CaCu3Si2 (P6/mmm)

CaCu3Si2 was modelled from CaNi3Si2 (P6/mmm) by replacing Ni by Cu.

Method
Structure relaxed by r2SCAN in the program VASP. Relaxed separately: PBEsol (VASP) and the machine-learned potential SevenNet-l3i5.

Computing times, on virtual CPUs of a shared Intel Xeon server
Method | k-points | One run
r2SCAN (VASP) | 9×9×11 | 6.2 min on 2 CPUs
PBEsol (VASP) | 9×9×11 | 89 s on 1 CPU
r2SCAN+rVV10 (VASP) | 9×9×11 | 11 min on 1 CPU
rMS-RPBEl (VASP) | 9×9×11 | 4 min on 2 CPUs
HSE06 (VASP) | 8×8×10 | 20 min on 16 CPUs
SevenNet-l3i5 | n/a | under 1 s on 1 CPU
One run is the wall time to compute the 6-atom cell from scratch, at fixed geometry with those k-points, plus any analysis of its bands, orbitals and charges, which differs between methods. HSE06 (VASP) takes its exact exchange from every second k-point along each axis.

The density of states is a broadened average over interpolated bands, and can be 20% or more from the value at the Fermi level itself.

Structure
{"space_group": "P6/mmm (No. 191)", "abc_angstrom": [5.276, 5.276, 3.741], "angles": [90, 90, 120], "sites": [["Si", "2c", 0.3333, 0.6667, 0], ["Ca", "1a", 0, 0, 0], ["Cu", "3g", 0, 0.5, 0.5]]}

Properties
Property | Method and value
Formation energy (eV/atom) | r2SCAN gives −0.213, PBEsol gives −0.268, SevenNet-l3i5 gives −0.274
Volume per atom (Å³) | r2SCAN gives 15.03, PBEsol gives 14.83, SevenNet-l3i5 gives 15.35
Bulk modulus (GPa) | r2SCAN gives 103, PBEsol gives 104, SevenNet-l3i5 gives 99
Density of states at E_F (states/eV per atom) | r2SCAN gives 0.34, PBEsol gives 0.36
Shear modulus (GPa) | r2SCAN gives 54, PBEsol gives 55, SevenNet-l3i5 gives 38
Debye temperature from elasticity (K) | r2SCAN gives 431, PBEsol gives 434, SevenNet-l3i5 gives 364
Highest phonon at Γ (cm⁻¹) | PBEsol gives 356, SevenNet-l3i5 gives 324

It has no band gap in r2SCAN. It has none in HSE06 either.

Stability
At 0 K, PBEsol finds no imaginary vibration at the zone centre, though SevenNet-l3i5 finds it unstable, with imaginary vibration in a supercell of 48 atoms (down to 76i cm⁻¹).